Relaxed structures: HfZrNbN3

In HfZrNbN3, a fraction x of the Nb atoms was replaced by Ta. Every composition used one cell of 12 atoms with 2 of these sites, and the atoms and the lattice relaxed.

HfZrTaN3 (C2), relaxed in PBEsol (VASP):
{"group": "C2", "cell": {"a": 5.467, "b": 9.505, "c": 3.162, "beta": 125.31}, "sites": [["Hf", "2b", 0, 0.4993, 0.5], ["N", "2a", 0, 0.0056, 0], ["N", "2a", 0, 0.3358, 0], ["N", "2a", 0, 0.6591, 0], ["Ta", "2b", 0, 0.1717, 0.5], ["Zr", "2b", 0, 0.8286, 0.5]]}
